BaMgCdGa2 (F222)

BaMgCdGa2 was built from BaMgZnGa2 (I-4m2) by rearranging the Mg and Zn atoms into a pattern of space group F222, then replacing Zn by Cd.

Method
We optimised the atoms and lattice with plane-wave r2SCAN in VASP, keeping the symmetry. For comparison we relaxed it with PBEsol (VASP) and the machine-learned potential PET-OMat-S.

Computing times, on virtual CPUs of a shared Intel Xeon server
Method | k-points | One run
r2SCAN (VASP) | 6×6×6 | 12 min on 16 CPUs
PBEsol (VASP) | 6×6×6 | 3 min on 16 CPUs
PET-OMat-S | n/a | under 1 s on 1 CPU
One run is the wall time to compute the 15-atom cell from scratch, at fixed geometry with those k-points, plus any analysis of its bands, orbitals and charges, which differs between methods.

The density of states is a broadened average over interpolated bands, and can be 20% or more from the value at the Fermi level itself.

Structure
The crystal is orthorhombic, F222 (No. 22), with a = 6.604 Å, b = 11.548 Å, c = 19.895 Å. Its sites are Mg 8h (1/4, 1/4, 0.0827), 4c (1/4, 1/4, 1/4); Cd 4d (1/4, 1/4, 3/4), 8h (1/4, 1/4, 0.5824); Ga 8f (0, 0.3894, 0), 16k (0.000, 0.1116, 0.8335); Ba 8g (0, 0, 0.3333), 4a (0, 0, 0).

Stability
At 0 K, PET-OMat-S finds no imaginary vibration in a supercell of 60 atoms.

Properties
Property | r2SCAN | PBEsol | PET-OMat-S
Formation energy (eV/atom) | −0.415 | −0.380 | −0.353
Volume per atom (Å³) | 25.29 | 24.49 | 25.98
Bulk modulus (GPa) | n/a | n/a | 37
Density of states within 0.4 eV of E_F (states/eV per atom) | 0.43 | 0.47 | n/a

It has no band gap in r2SCAN.